Relaxed structures: TaNbC2

One point defect at a time was put into TaNbC2: C vacancy (next to 2 Nb and 4 Ta); Nb vacancy; N interstitial. The perfect cell has 32 atoms. Its lattice was held, and the atoms relaxed.

TaNbC2 (P4/mmm), relaxed in LDA (VASP):
{"group": "P4/mmm", "cell": {"a": 3.134, "c": 4.416}, "sites": [["C", "1b", 0, 0, 0.5], ["C", "1c", 0.5, 0.5, 0], ["Nb", "1d", 0.5, 0.5, 0.5], ["Ta", "1a", 0, 0, 0]]}

A neutral C vacancy (next to 2 Nb and 4 Ta) in TaNbC2 (P4/mmm), 32-atom cell, relaxed in LDA (VASP):
{"group": "I4/mmm", "cell": {"a": 8.865, "c": 8.831}, "sites": [["C", "2b", 0, 0, 0.5], ["C", "4c", 0, 0.5, 0], ["C", "8h", 0.2495, 0.2495, 0], ["C", "16n", 0, 0.2491, 0.249], ["Nb", "4d", 0, 0.5, 0.25], ["Nb", "4e", 0, 0, 0.2573], ["Nb", "8f", 0.25, 0.25, 0.25], ["Ta", "8i", 0, 0.2601, 0], ["Ta", "8j", 0, 0.2497, 0.5]]}

A neutral Nb vacancy in TaNbC2 (P4/mmm), 32-atom cell, relaxed in LDA (VASP):
{"group": "I4/mmm", "cell": {"a": 8.865, "c": 8.831}, "sites": [["C", "4d", 0, 0.5, 0.25], ["C", "4e", 0, 0, 0.2507], ["C", "8f", 0.25, 0.25, 0.25], ["C", "8i", 0, 0.2512, 0], ["C", "8j", 0, 0.2497, 0.5], ["Nb", "2b", 0, 0, 0.5], ["Nb", "4c", 0, 0.5, 0], ["Nb", "8h", 0.2448, 0.2448, 0], ["Ta", "16n", 0, 0.2459, 0.2459]]}

A neutral N interstitial in TaNbC2 (P4/mmm), 32-atom cell, relaxed in LDA (VASP):
33
Lattice="6.2686 0 4.4157 0 6.2686 4.4157 0 -6.2686 4.4157" pbc="T T T"
Nb 1.567 -1.604 2.3
C 0.005 -0.034 2.258
C 3.13 -0.034 2.258
Nb 1.567 1.459 2.369
C 4.715 -1.579 4.463
C 1.567 -1.502 4.454
Ta 3.157 0 4.487
C 1.567 1.537 4.466
C 4.699 1.541 4.457
Ta 0.033 3.125 4.497
Ta 3.101 3.125 4.497
C 1.567 4.664 4.471
N 1.567 -3.808 5.069
Nb 1.567 1.46 6.605
Nb 4.673 -4.704 6.668
C 6.265 -3.169 6.68
C 3.185 -3.129 6.727
Nb 1.567 -1.587 6.67
Nb 4.701 -1.548 6.669
C 3.143 -0.028 6.665
Nb 4.73 1.565 6.668
C 3.137 3.1 6.68
C 6.218 3.14 6.727
Nb 4.702 4.721 6.669
Ta 6.106 -3.097 8.826
Ta 3.148 -0.116 8.843
C 1.567 1.347 8.779
Ta 3.297 3.172 8.826
Ta 6.255 6.152 8.843
C 4.688 -1.579 8.879
Ta 6.245 0 8.902
C 4.703 1.541 8.873
C 6.26 -0.028 11.081
